Relaxed structures: La6Sn3O2

Films of La6Sn3O2 with (101) faces were cut to different thicknesses. Each has the bulk's composition, and bare surfaces. Indices refer to the conventional cell of the ordered crystal (I4/mmm). The in-plane lattice was held at the bulk's, and all atoms relaxed.

La6Sn3O2 (I4/mmm), relaxed in r2SCAN+D3(BJ):
{"group": "I4/mmm", "cell": {"a": 4.901, "c": 26.415}, "sites": [["La", "4e", 0, 0, 0.3041], ["La", "8g", 0, 0.5, 0.082], ["O", "4e", 0, 0, 0.3964], ["Sn", "2a", 0, 0, 0], ["Sn", "4e", 0, 0, 0.1766]]}

The (101) surface of La6Sn3O2 (I4/mmm), 4.8 Å film, relaxed in r2SCAN:
11
Lattice="4.9259 0 0 -2.4629 13.4956 0 0 0 16.984" pbc="T T F"
La 0 1.702 6.595
O 2.463 2.073 7.014
La 2.463 4.606 7.265
La 0 10.327 7.746
Sn 2.463 7.968 7.818
Sn 2.463 12.605 8.492
La 2.463 1.388 9.238
Sn 0 3.747 9.166
La 0 7.109 9.719
O 0 9.642 9.97
La 2.463 10.013 10.389

The (101) surface of La6Sn3O2 (I4/mmm), 4.8 Å film, relaxed in PBEsol:
11
Lattice="4.8526 0 0 -2.4263 13.3436 0 0 0 16.984" pbc="T T F"
La 0 1.689 6.642
O 2.426 2.088 7.011
La 2.426 4.544 7.321
La 0 10.228 7.739
Sn 2.426 7.892 7.777
Sn 2.426 12.463 8.492
La 2.426 1.355 9.245
Sn 0 3.691 9.207
La 0 7.039 9.663
O 0 9.495 9.973
La 2.426 9.894 10.342

The (101) surface of La6Sn3O2 (I4/mmm), 4.8 Å film, relaxed in r2SCAN+D3(BJ):
11
Lattice="4.9008 0 0 -2.4504 13.4339 0 0 0 16.984" pbc="T T F"
La 0 1.687 6.582
O 2.45 2.062 7.007
La 2.45 4.593 7.251
La 0 10.275 7.742
Sn 2.45 7.932 7.82
Sn 2.45 12.548 8.492
La 2.45 1.386 9.242
Sn 0 3.73 9.164
La 0 7.069 9.733
O 0 9.6 9.977
La 2.45 9.974 10.402

The (101) surface of La6Sn3O2 (I4/mmm), 9.5 Å film, relaxed in r2SCAN:
22
Lattice="4.9259 0 0 -2.4629 13.4956 0 0 0 21.7543" pbc="T T F"
La 0 1.762 6.474
O 2.463 2.276 6.701
La 2.463 4.547 7.378
La 0 10.119 7.84
Sn 2.463 7.849 7.964
Sn 2.463 12.511 8.126
La 2.463 1.045 8.943
Sn 0 3.561 9.295
La 0 7.08 10.026
O 0 9.636 10.255
La 2.463 10.143 10.393
La 0 0.682 11.362
O 2.463 1.188 11.5
La 2.463 3.744 11.728
Sn 2.463 7.263 12.459
La 0 9.779 12.811
Sn 2.463 11.809 13.628
Sn 0 2.976 13.791
La 2.463 0.705 13.914
La 0 6.278 14.376
O 0 8.549 15.053
La 2.463 9.063 15.28

The (101) surface of La6Sn3O2 (I4/mmm), 9.5 Å film, relaxed in PBEsol:
22
Lattice="4.8526 0 0 -2.4263 13.3436 0 0 0 21.7543" pbc="T T F"
La 0 1.737 6.536
O 2.426 2.258 6.736
La 2.426 4.495 7.446
La 0 9.983 7.919
Sn 2.426 7.736 8.054
Sn 2.426 12.347 8.134
La 2.426 1.022 8.966
Sn 0 3.494 9.312
La 0 6.965 10.089
O 0 9.532 10.286
La 2.426 10.048 10.425
La 0 0.655 11.33
O 2.426 1.171 11.468
La 2.426 3.737 11.665
Sn 2.426 7.209 12.442
La 0 9.681 12.788
Sn 2.426 11.699 13.621
Sn 0 2.966 13.701
La 2.426 0.72 13.835
La 0 6.208 14.309
O 0 8.444 15.018
La 2.426 8.966 15.219

The (101) surface of La6Sn3O2 (I4/mmm), 9.5 Å film, relaxed in r2SCAN+D3(BJ):
22
Lattice="4.9008 0 0 -2.4504 13.4339 0 0 0 21.7543" pbc="T T F"
La 0 1.75 6.469
O 2.45 2.261 6.697
La 2.45 4.536 7.375
La 0 10.07 7.837
Sn 2.45 7.81 7.972
Sn 2.45 12.448 8.123
La 2.45 1.039 8.945
Sn 0 3.545 9.295
La 0 7.039 10.036
O 0 9.594 10.258
La 2.45 10.104 10.399
La 0 0.671 11.355
O 2.45 1.181 11.497
La 2.45 3.737 11.719
Sn 2.45 7.23 12.459
La 0 9.736 12.809
Sn 2.45 11.761 13.631
Sn 0 2.965 13.782
La 2.45 0.705 13.917
La 0 6.239 14.379
O 0 8.514 15.057
La 2.45 9.025 15.285

The (101) surface of La6Sn3O2 (I4/mmm), 14.3 Å film, relaxed in r2SCAN:
33
Lattice="4.9259 0 0 -2.4629 13.4956 0 0 0 26.5246" pbc="T T F"
La 0 1.811 6.455
O 2.463 2.317 6.682
La 2.463 4.591 7.389
La 0 10.044 7.773
Sn 2.463 7.855 7.86
Sn 2.463 12.516 8.056
La 2.463 1.036 8.871
Sn 0 3.604 9.316
La 0 7.05 10.041
O 0 9.545 10.182
La 2.463 10.121 10.358
La 0 0.736 11.248
O 2.463 1.298 11.364
La 2.463 3.672 11.848
Sn 2.463 7.149 12.462
La 0 9.631 12.822
Sn 2.463 11.715 13.262
La 2.463 0.303 13.702
Sn 0 2.785 14.062
La 0 6.262 14.676
O 0 8.637 15.16
La 2.463 9.199 15.277
La 2.463 13.309 16.167
O 2.463 0.39 16.343
La 2.463 2.885 16.484
Sn 2.463 6.331 17.208
La 0 8.898 17.653
Sn 2.463 10.914 18.469
Sn 0 2.079 18.665
La 0 13.386 18.751
La 0 5.343 19.136
O 0 7.617 19.843
La 2.463 8.123 20.07

The (101) surface of La6Sn3O2 (I4/mmm), 14.3 Å film, relaxed in PBEsol:
33
Lattice="4.8526 0 0 -2.4263 13.3436 0 0 0 26.5246" pbc="T T F"
La 0 1.789 6.566
O 2.426 2.307 6.757
La 2.426 4.532 7.5
La 0 9.933 7.876
Sn 2.426 7.746 7.963
Sn 2.426 12.353 8.094
La 2.426 1.023 8.937
Sn 0 3.545 9.385
La 0 6.954 10.119
O 0 9.437 10.238
La 2.426 10.017 10.397
La 0 0.715 11.265
O 2.426 1.277 11.391
La 2.426 3.643 11.863
Sn 2.426 7.077 12.488
La 0 9.517 12.818
Sn 2.426 11.583 13.262
La 2.426 0.305 13.707
Sn 0 2.745 14.037
La 0 6.179 14.661
O 0 8.545 15.133
La 2.426 9.107 15.26
La 2.426 13.149 16.127
O 2.426 0.385 16.286
La 2.426 2.869 16.405
Sn 2.426 6.277 17.14
La 0 8.8 17.588
Sn 2.426 10.813 18.43
Sn 0 2.076 18.562
La 0 13.233 18.649
La 0 5.29 19.024
O 0 7.516 19.768
La 2.426 8.034 19.958

The (101) surface of La6Sn3O2 (I4/mmm), 14.3 Å film, relaxed in r2SCAN+D3(BJ):
33
Lattice="4.9008 0 0 -2.4504 13.4339 0 0 0 26.5246" pbc="T T F"
La 0 1.798 6.462
O 2.45 2.3 6.689
La 2.45 4.579 7.4
La 0 9.998 7.78
Sn 2.45 7.818 7.875
Sn 2.45 12.451 8.066
La 2.45 1.03 8.886
Sn 0 3.588 9.329
La 0 7.009 10.058
O 0 9.502 10.193
La 2.45 10.08 10.371
La 0 0.729 11.252
O 2.45 1.292 11.37
La 2.45 3.668 11.852
Sn 2.45 7.113 12.468
La 0 9.586 12.824
Sn 2.45 11.661 13.262
La 2.45 0.302 13.7
Sn 0 2.776 14.057
La 0 6.221 14.673
O 0 8.597 15.155
La 2.45 9.16 15.273
La 2.45 13.243 16.154
O 2.45 0.387 16.332
La 2.45 2.88 16.467
Sn 2.45 6.301 17.196
La 0 8.859 17.638
Sn 2.45 10.872 18.458
Sn 0 2.071 18.649
La 0 13.325 18.745
La 0 5.31 19.125
O 0 7.589 19.836
La 2.45 8.091 20.063
